Relaxed structures: PtMn

In PtMn, one Pt atom in 16 was replaced by V or Cr. All runs used one cell of 32 atoms, in which the atoms and the lattice relaxed.

V substituting for Pt in PtMn (P4/mmm), 1 in 16, spin-polarized, relaxed in PBEsol:
{"group": "I-4m2", "cell": {"a": 7.695, "c": 14.863}, "sites": [["Mn", "8i", 0, 0.2477, 0.8768], ["Mn", "8i", 0, 0.2502, 0.3739], ["Mn", "8i", 0, 0.2509, 0.1261], ["Mn", "8i", 0, 0.2525, 0.6237], ["Pt", "2a", 0, 0, 0], ["Pt", "2b", 0, 0, 0.5], ["Pt", "2c", 0, 0.5, 0.25], ["Pt", "4e", 0, 0, 0.2504], ["Pt", "4f", 0, 0.5, 0.0001], ["Pt", "8g", 0.2496, 0.2496, 0.5], ["Pt", "8h", 0.2423, 0.2577, 0.75], ["V", "2d", 0, 0.5, 0.75]]}

Cr substituting for Pt in PtMn (P4/mmm), 1 in 16, spin-polarized, relaxed in PBEsol:
{"group": "I-4m2", "cell": {"a": 7.726, "c": 14.794}, "sites": [["Cr", "2d", 0, 0.5, 0.75], ["Mn", "8i", 0, 0.2445, 0.8768], ["Mn", "8i", 0, 0.2497, 0.3746], ["Mn", "8i", 0, 0.2512, 0.1259], ["Mn", "8i", 0, 0.2569, 0.6257], ["Pt", "2a", 0, 0, 0], ["Pt", "2b", 0, 0, 0.5], ["Pt", "2c", 0, 0.5, 0.25], ["Pt", "4e", 0, 0, 0.2509], ["Pt", "4f", 0, 0.5, 0.5006], ["Pt", "8g", 0.2492, 0.2492, 0.5], ["Pt", "8h", 0.245, 0.255, 0.75]]}
